Relaxed structures: Bi2Te3

One point defect at a time was put into a sheet of Bi2Te3: Te vacancy (3-fold site); Bi-on-Te antisite (6-fold site). The perfect cell has 35 atoms. Its lattice was held, and the atoms relaxed.

A neutral Bi-on-Te antisite (6-fold site) in a sheet of Bi2Te3, 35-atom cell, spin-polarized, relaxed in PBE (GPAW):
35
Lattice="-2.2094 11.4805 0 -8.8377 -7.6536 0 0 0 20.5139" pbc="T T F"
Te -4.475 -2.579 6.47
Te -8.834 -2.489 6.47
Te -6.576 1.241 6.47
Te -2.204 1.294 6.458
Te -8.824 5.089 6.458
Te -4.419 5.102 6.471
Te -2.228 8.924 6.458
Bi -8.825 -5.126 8.178
Bi -6.628 -1.276 8.207
Bi -2.196 -1.253 8.178
Bi -8.865 2.552 8.178
Bi -4.421 2.554 8.198
Bi -6.625 6.379 8.198
Bi -2.21 6.375 8.198
Te -6.648 3.81 10.249
Te -2.185 3.818 10.249
Te -4.424 7.68 10.249
Te -6.623 -3.853 10.265
Te -8.862 0.009 10.265
Te -4.399 0.017 10.265
Bi 0 0 10.257
Bi -4.422 -2.552 12.316
Bi -8.837 -2.548 12.316
Bi -6.626 1.273 12.316
Bi -2.183 1.275 12.336
Bi -8.851 5.079 12.336
Bi -4.419 5.102 12.307
Bi -2.222 8.953 12.336
Te -6.628 -1.276 14.043
Te -4.471 2.586 14.044
Te -2.213 6.315 14.044
Te -6.572 6.406 14.044
Te -8.819 -5.098 14.056
Te -2.223 -1.262 14.056
Te -8.843 2.533 14.056
